Relaxed structures: Sn5Ge2Si3

A uniaxial stress strained Sn5Ge2Si3 along [0001]. Positive strain is tensile. Indices refer to the conventional cell of the ordered crystal (R3m). The atoms and the rest of the lattice relaxed, so that the only stress is the imposed one.

Sn5Ge2Si3 (R3m), -1.5% uniaxial strain along [0001], relaxed in PBE (Quantum ESPRESSO):
{"group": "R3m", "cell": {"a": 4.338, "c": 52.603}, "sites": [["Ge", "3a", 0, 0, 0.2992], ["Ge", "3a", 0, 0, 0.4439], ["Si", "3a", 0, 0, 0.0531], ["Si", "3a", 0, 0, 0.0979], ["Si", "3a", 0, 0, 0.2533], ["Sn", "3a", 0, 0, 0.4946], ["Sn", "3a", 0, 0, 0.6496], ["Sn", "3a", 0, 0, 0.7039], ["Sn", "3a", 0, 0, 0.8503], ["Sn", "3a", 0, 0, 0.9042]]}

Sn5Ge2Si3 (R3m), +1.5% uniaxial strain along [0001], relaxed in PBE (Quantum ESPRESSO):
{"group": "R3m", "cell": {"a": 4.308, "c": 54.205}, "sites": [["Ge", "3a", 0, 0, 0.5561], ["Ge", "3a", 0, 0, 0.7011], ["Si", "3a", 0, 0, 0.7461], ["Si", "3a", 0, 0, 0.9026], ["Si", "3a", 0, 0, 0.9464], ["Sn", "3a", 0, 0, 0.0959], ["Sn", "3a", 0, 0, 0.1493], ["Sn", "3a", 0, 0, 0.2964], ["Sn", "3a", 0, 0, 0.35], ["Sn", "3a", 0, 0, 0.506]]}

Sn5Ge2Si3 (R3m), +3% uniaxial strain along [0001], relaxed in PBE (Quantum ESPRESSO):
{"group": "R3m", "cell": {"a": 4.296, "c": 55.006}, "sites": [["Ge", "3a", 0, 0, 0.5562], ["Ge", "3a", 0, 0, 0.7012], ["Si", "3a", 0, 0, 0.7459], ["Si", "3a", 0, 0, 0.9029], ["Si", "3a", 0, 0, 0.9463], ["Sn", "3a", 0, 0, 0.0959], ["Sn", "3a", 0, 0, 0.149], ["Sn", "3a", 0, 0, 0.2965], ["Sn", "3a", 0, 0, 0.3499], ["Sn", "3a", 0, 0, 0.5063]]}

Sn5Ge2Si3 (R3m), +3% uniaxial strain along [0001], other dimensions held, relaxed in PBE (Quantum ESPRESSO):
{"group": "R3m", "cell": {"a": 4.322, "c": 55.006}, "sites": [["Ge", "3a", 0, 0, 0.5561], ["Ge", "3a", 0, 0, 0.7012], ["Si", "3a", 0, 0, 0.7459], ["Si", "3a", 0, 0, 0.9028], ["Si", "3a", 0, 0, 0.9464], ["Sn", "3a", 0, 0, 0.0959], ["Sn", "3a", 0, 0, 0.1492], ["Sn", "3a", 0, 0, 0.2964], ["Sn", "3a", 0, 0, 0.35], ["Sn", "3a", 0, 0, 0.5062]]}
